Relaxed structures: HfCrNb2C4

In HfCrNb2C4, the spins of the Cr atoms were started parallel, alternating in sign from one plane of Cr to the next, or absent. Indices refer to the conventional cell of the ordered crystal (C2/m). On the hexagonal axes of the simpler crystal in which Hf and Cr aren't told apart, (010) is of the type {11-20}. The atoms, the lattice and the sizes of the moments relaxed in each state.

HfCrNb2C4 (C2/m), spins ferromagnetic, relaxed in PBEsol (VASP):
{"group": "C2/m", "cell": {"a": 10.272, "b": 3.144, "c": 5.398, "beta": 99.66}, "sites": [["C", "4i", 0.1214, 0, 0.8861], ["C", "4i", 0.1262, 0.5, 0.3649], ["Cr", "2b", 0, 0.5, 0], ["Hf", "2c", 0, 0, 0.5], ["Nb", "4i", 0.2498, 0, 0.2445]]}

HfCrNb2C4 (C2/m), spins alternating (001) planes, relaxed in PBEsol (VASP):
{"group": "C2/m", "cell": {"a": 10.27, "b": 3.14, "c": 5.4, "beta": 99.6}, "sites": [["C", "4i", 0.1209, 0, 0.8861], ["C", "4i", 0.1261, 0.5, 0.3645], ["Cr", "2b", 0, 0.5, 0], ["Hf", "2c", 0, 0, 0.5], ["Nb", "4i", 0.2499, 0, 0.2445]]}

HfCrNb2C4 (C2/m), spins alternating (010) planes, relaxed in PBEsol (VASP):
{"group": "C2/m", "cell": {"a": 10.296, "b": 3.138, "c": 5.397, "beta": 99.72}, "sites": [["C", "4i", 0.1215, 0, 0.8858], ["C", "4i", 0.1261, 0.5, 0.3643], ["Cr", "2b", 0, 0.5, 0], ["Hf", "2c", 0, 0, 0.5], ["Nb", "4i", 0.2489, 0, 0.2442]]}

HfCrNb2C4 (started in C2/m), spins alternating (110) planes, relaxed in PBEsol (VASP):
{"group": "P-1", "cell": {"a": 3.127, "b": 5.388, "c": 5.406, "alpha": 99.55, "beta": 90.05, "gamma": 106.8}, "sites": [["C", "2i", 0.1222, 0.2437, 0.8855], ["C", "2i", 0.3744, 0.7481, 0.6356], ["Cr", "1d", 0.5, 0, 0], ["Hf", "1b", 0, 0, 0.5], ["Nb", "2i", 0.2478, 0.4968, 0.245]]}

HfCrNb2C4 (C2/m), no spin, relaxed in PBEsol (VASP):
{"group": "C2/m", "cell": {"a": 10.274, "b": 3.116, "c": 5.395, "beta": 99.72}, "sites": [["C", "4i", 0.1204, 0, 0.8868], ["C", "4i", 0.126, 0.5, 0.364], ["Cr", "2b", 0, 0.5, 0], ["Hf", "2c", 0, 0, 0.5], ["Nb", "4i", 0.2497, 0.5, 0.7549]]}
